Relaxed structures: Ca5Ag4Zn

Films of Ca5Ag4Zn with (110) faces were cut to different thicknesses. Each has the bulk's composition, and bare surfaces. The in-plane lattice was held at the bulk's, and all atoms relaxed.

Ca5Ag4Zn (P4/mmm), relaxed in PBEsol:
{"group": "P4/mmm", "cell": {"a": 3.655, "c": 17.973}, "sites": [["Ag", "2h", 0.5, 0.5, 0.1], ["Ag", "2h", 0.5, 0.5, 0.3001], ["Ca", "1a", 0, 0, 0], ["Ca", "2g", 0, 0, 0.1993], ["Ca", "2g", 0, 0, 0.4001], ["Zn", "1d", 0.5, 0.5, 0.5]]}

Ca5Ag4Zn (P4/mmm), relaxed in r2SCAN+D4:
{"group": "P4/mmm", "cell": {"a": 3.68, "c": 18.155}, "sites": [["Ag", "2h", 0.5, 0.5, 0.1001], ["Ag", "2h", 0.5, 0.5, 0.3003], ["Ca", "1a", 0, 0, 0], ["Ca", "2g", 0, 0, 0.1993], ["Ca", "2g", 0, 0, 0.4007], ["Zn", "1d", 0.5, 0.5, 0.5]]}

The (110) surface of Ca5Ag4Zn (P4/mmm), 5.2 Å film, relaxed in r2SCAN:
20
Lattice="18.2139 0 0 0 5.2273 0 0 0 15.5845" pbc="T T F"
Ca 7.362 2.614 6.332
Ca 10.852 2.614 6.332
Ca 0 2.614 6.365
Ca 3.7 2.614 6.354
Ca 14.513 2.614 6.354
Zn 9.107 0 6.766
Ag 1.867 0 6.886
Ag 5.545 0 6.877
Ag 12.669 0 6.877
Ag 16.347 0 6.886
Ag 1.867 2.614 8.699
Ag 5.545 2.614 8.708
Ag 12.669 2.614 8.708
Ag 16.347 2.614 8.699
Zn 9.107 2.614 8.819
Ca 0 0 9.219
Ca 3.7 0 9.231
Ca 14.513 0 9.231
Ca 7.362 0 9.253
Ca 10.852 0 9.253

The (110) surface of Ca5Ag4Zn (P4/mmm), 5.2 Å film, relaxed in PBEsol:
20
Lattice="17.9734 0 0 0 5.1692 0 0 0 15.5845" pbc="T T F"
Ca 7.248 2.585 6.339
Ca 10.726 2.585 6.339
Ca 0 2.585 6.373
Ca 3.649 2.585 6.359
Ca 14.325 2.585 6.359
Zn 8.987 0 6.831
Ag 1.842 0 6.903
Ag 5.465 0 6.889
Ag 12.509 0 6.889
Ag 16.131 0 6.903
Ag 1.842 2.585 8.681
Ag 5.465 2.585 8.696
Ag 12.509 2.585 8.696
Ag 16.131 2.585 8.681
Zn 8.987 2.585 8.753
Ca 0 0 9.212
Ca 3.649 0 9.226
Ca 7.248 0 9.246
Ca 10.726 0 9.246
Ca 14.325 0 9.226

The (110) surface of Ca5Ag4Zn (P4/mmm), 7.8 Å film, relaxed in r2SCAN:
30
Lattice="18.2139 0 0 0 5.2273 0 0 0 18.1691" pbc="T T F"
Ca 0 2.614 6.499
Ca 3.664 2.614 6.496
Ca 7.321 2.614 6.483
Ca 10.893 2.614 6.483
Ca 14.55 2.614 6.496
Zn 9.107 0 6.629
Ag 1.836 0 6.661
Ag 5.488 0 6.658
Ag 12.725 0 6.658
Ag 16.378 0 6.661
Ca 0 0 9.085
Ca 3.657 0 9.085
Ca 7.316 0 9.085
Ca 10.897 0 9.085
Ca 14.556 0 9.085
Ag 1.827 2.614 9.085
Ag 5.501 2.614 9.085
Zn 9.107 2.614 9.085
Ag 12.713 2.614 9.085
Ag 16.386 2.614 9.085
Ag 1.836 0 11.508
Ag 5.488 0 11.511
Zn 9.107 0 11.54
Ag 12.725 0 11.511
Ag 16.378 0 11.508
Ca 0 2.614 11.67
Ca 3.664 2.614 11.673
Ca 7.321 2.614 11.686
Ca 10.893 2.614 11.686
Ca 14.55 2.614 11.673

The (110) surface of Ca5Ag4Zn (P4/mmm), 7.8 Å film, relaxed in PBEsol:
30
Lattice="17.9734 0 0 0 5.1692 0 0 0 18.1691" pbc="T T F"
Ca 0 2.585 6.518
Ca 3.61 2.585 6.518
Ca 7.215 2.585 6.507
Ca 10.759 2.585 6.507
Ca 14.363 2.585 6.518
Ag 1.808 0 6.686
Ag 5.409 0 6.685
Zn 8.987 0 6.672
Ag 12.564 0 6.685
Ag 16.166 0 6.686
Ca 0 0 9.085
Ca 3.604 0 9.085
Ca 7.21 0 9.085
Ca 10.763 0 9.085
Ca 14.37 0 9.085
Ag 1.801 2.585 9.085
Ag 5.423 2.585 9.085
Zn 8.987 2.585 9.085
Ag 12.55 2.585 9.085
Ag 16.173 2.585 9.085
Ag 1.808 0 11.483
Ag 5.409 0 11.484
Zn 8.987 0 11.497
Ag 12.564 0 11.484
Ag 16.166 0 11.483
Ca 0 2.585 11.652
Ca 3.61 2.585 11.651
Ca 7.215 2.585 11.662
Ca 10.759 2.585 11.662
Ca 14.363 2.585 11.651

The (110) surface of Ca5Ag4Zn (P4/mmm), 10.3 Å film, relaxed in r2SCAN:
40
Lattice="18.2139 0 0 0 5.2273 0 0 0 20.7536" pbc="T T F"
Ca 7.328 2.614 6.347
Ca 10.886 2.614 6.347
Ca 0 2.614 6.402
Ca 3.653 2.614 6.377
Ca 14.561 2.614 6.377
Zn 9.107 0 6.708
Ag 1.839 0 6.756
Ag 5.487 0 6.756
Ag 12.727 0 6.756
Ag 16.375 0 6.756
Ag 5.505 2.614 8.833
Zn 9.107 2.614 8.819
Ag 12.709 2.614 8.833
Ag 1.842 2.614 8.863
Ag 16.371 2.614 8.863
Ca 0 0 9.171
Ca 3.661 0 9.173
Ca 7.327 0 9.167
Ca 10.887 0 9.167
Ca 14.553 0 9.173
Ca 0 2.614 11.583
Ca 3.661 2.614 11.581
Ca 7.327 2.614 11.587
Ca 10.887 2.614 11.587
Ca 14.553 2.614 11.581
Ag 1.842 0 11.891
Ag 5.505 0 11.92
Zn 9.107 0 11.935
Ag 12.709 0 11.92
Ag 16.371 0 11.891
Ag 1.839 2.614 13.998
Ag 5.487 2.614 13.998
Zn 9.107 2.614 14.045
Ag 12.727 2.614 13.998
Ag 16.375 2.614 13.998
Ca 0 0 14.351
Ca 3.653 0 14.377
Ca 7.328 0 14.406
Ca 10.886 0 14.406
Ca 14.561 0 14.377

The (110) surface of Ca5Ag4Zn (P4/mmm), 10.3 Å film, relaxed in PBEsol:
40
Lattice="17.9734 0 0 0 5.1692 0 0 0 20.7536" pbc="T T F"
Ca 0 2.585 6.422
Ca 3.602 2.585 6.402
Ca 7.22 2.585 6.384
Ca 10.753 2.585 6.384
Ca 14.371 2.585 6.402
Ag 1.811 0 6.802
Ag 5.409 0 6.804
Zn 8.987 0 6.772
Ag 12.565 0 6.804
Ag 16.162 0 6.802
Ag 5.425 2.585 8.833
Zn 8.987 2.585 8.829
Ag 12.548 2.585 8.833
Ag 1.814 2.585 8.854
Ag 16.16 2.585 8.854
Ca 0 0 9.191
Ca 3.607 0 9.193
Ca 7.218 0 9.187
Ca 10.756 0 9.187
Ca 14.366 0 9.193
Ca 0 2.585 11.563
Ca 3.607 2.585 11.561
Ca 7.218 2.585 11.566
Ca 10.756 2.585 11.566
Ca 14.366 2.585 11.561
Ag 1.814 0 11.899
Ag 5.425 0 11.921
Zn 8.987 0 11.924
Ag 12.548 0 11.921
Ag 16.16 0 11.899
Ag 5.409 2.585 13.949
Ag 12.565 2.585 13.949
Ag 1.811 2.585 13.951
Zn 8.987 2.585 13.982
Ag 16.162 2.585 13.951
Ca 0 0 14.332
Ca 3.602 0 14.351
Ca 7.22 0 14.369
Ca 10.753 0 14.369
Ca 14.371 0 14.351

The (110) surface of Ca5Ag4Zn (P4/mmm), 10.3 Å film, relaxed in r2SCAN+D4:
40
Lattice="18.1553 0 0 0 5.205 0 0 0 20.7536" pbc="T T F"
Ca 7.304 2.602 6.35
Ca 10.851 2.602 6.35
Ca 0 2.602 6.404
Ca 3.641 2.602 6.381
Ca 14.515 2.602 6.381
Zn 9.078 0 6.722
Ag 1.832 0 6.771
Ag 5.469 0 6.771
Ag 12.686 0 6.771
Ag 16.323 0 6.771
Ag 5.488 2.602 8.838
Zn 9.078 2.602 8.82
Ag 12.667 2.602 8.838
Ag 1.835 2.602 8.868
Ag 16.321 2.602 8.868
Ca 0 0 9.178
Ca 3.649 0 9.181
Ca 7.305 0 9.175
Ca 10.85 0 9.175
Ca 14.506 0 9.181
Ca 0 2.602 11.575
Ca 3.649 2.602 11.573
Ca 7.305 2.602 11.579
Ca 10.85 2.602 11.579
Ca 14.506 2.602 11.573
Ag 1.835 0 11.886
Ag 5.488 0 11.915
Zn 9.078 0 11.934
Ag 12.667 0 11.915
Ag 16.321 0 11.886
Ag 1.832 2.602 13.982
Ag 5.469 2.602 13.982
Zn 9.078 2.602 14.032
Ag 12.686 2.602 13.982
Ag 16.323 2.602 13.982
Ca 0 0 14.349
Ca 3.641 0 14.372
Ca 7.304 0 14.404
Ca 10.851 0 14.404
Ca 14.515 0 14.372
